Ge2GaSbTe5 (Cm)

This crystal was derived from Ge2BiSbTe5 (Cm; itself made from Ge2Sb2Te5 by substitution) by replacing Bi by Ga.

Method
Structure relaxed by r2SCAN in the program VASP. Also run on that structure: the hybrid HSE06 (VASP). Relaxed separately: PBEsol (GPAW) and the machine-learned potential PET-OMat-S.

Computing times, on virtual CPUs of a shared Intel Xeon server
Method | k-points | One run
r2SCAN (VASP) | 6×6×5 | not given
r2SCAN (GPAW) | 6×6×5 | 14 min on 8 CPUs
PBEsol (GPAW) | 6×6×5 | 3 min on 6 CPUs
rSCAN (VASP) | 6×6×5 | not given
HSE06 (VASP) | 4×4×3 | not given
PET-OMat-S | n/a | under 1 s on 1 CPU
One run is the wall time to compute the 9-atom cell from scratch, at fixed geometry with those k-points, plus any analysis of its bands, orbitals and charges, which differs between methods.

A machine-learned potential finds that this structure, once disturbed, distorts and gains at least 16 meV per atom. Spin-orbit coupling is left out of the properties listed below, though the crystal holds Te. A review of the runs doubts the band gap and formation energy from PBEsol (GPAW), as this method may have relaxed the cell to another structure than the given one.

Properties
Method | Band gap (eV) | Formation energy (eV/atom) | Volume per atom (Å³)
r2SCAN | 0.24 | −0.075 | 31.49
HSE06 | 0.39 | n/a | n/a
PBEsol | 0.00 | −0.084 | 27.82
PET-OMat-S | n/a | −0.096 | 32.80

Stability
At 0 K, PET-OMat-S finds it unstable, with imaginary vibration at the zone centre (down to 101i cm⁻¹).

Structure
data_Ge2GaSbTe5
_symmetry_space_group_name_H-M 'Cm'
_symmetry_Int_Tables_number 8
_cell_length_a 13.136
_cell_length_b 6.038
_cell_length_c 9.642
_cell_angle_alpha 90
_cell_angle_beta 132.18
_cell_angle_gamma 90
loop_
_atom_site_label
_atom_site_fract_x
_atom_site_fract_y
_atom_site_fract_z
Ge1 0.517 0 0.0191
Ge2 0.7181 0 0.6346
Sb1 0.8888 0 0.2093
Te1 0.6084 0 0.7984
Te2 0.7693 0 0.3649
Te3 0.9927 0 0.9541
Te4 0.1723 0 0.6013
Te5 0.3981 0 0.1754
Ga1 0.1351 0 0.8429

Ga has 5 Te at 2.68 to 3.04 Å; Ge has 6 Te at 2.70 to 3.50 Å; Sb has 5 Te at 2.81 to 3.11 Å.